Relaxed structures: K2NiO2

Biaxial strain was applied to K2NiO2 in the (001) plane. Positive strain is tensile. The atoms and the rest of the lattice relaxed, so that the only stress is the imposed one.

K2NiO2 (I4/mmm), -1.2% biaxial strain in the (001) plane, spin-polarized, relaxed in PBEsol (VASP):
{"group": "I4/mmm", "cell": {"a": 3.871, "c": 12.708}, "sites": [["K", "4e", 0, 0, 0.3469], ["Ni", "2a", 0, 0, 0], ["O", "4e", 0, 0, 0.1326]]}

K2NiO2 (I4/mmm), -2.4% biaxial strain in the (001) plane, spin-polarized, relaxed in PBEsol (VASP):
{"group": "I4/mmm", "cell": {"a": 3.824, "c": 12.789}, "sites": [["K", "4e", 0, 0, 0.3462], ["Ni", "2a", 0, 0, 0], ["O", "4e", 0, 0, 0.1318]]}

K2NiO2 (I4/mmm), -3.6% biaxial strain in the (001) plane, spin-polarized, relaxed in PBEsol (VASP):
{"group": "I4/mmm", "cell": {"a": 3.777, "c": 12.879}, "sites": [["K", "4e", 0, 0, 0.3455], ["Ni", "2a", 0, 0, 0], ["O", "4e", 0, 0, 0.1309]]}

K2NiO2 (I4/mmm), -3.6% biaxial strain in the (001) plane, other dimensions held, spin-polarized, relaxed in PBEsol (VASP):
{"group": "I4/mmm", "cell": {"a": 3.777, "c": 12.633}, "sites": [["K", "4e", 0, 0, 0.3459], ["Ni", "2a", 0, 0, 0], ["O", "4e", 0, 0, 0.1331]]}
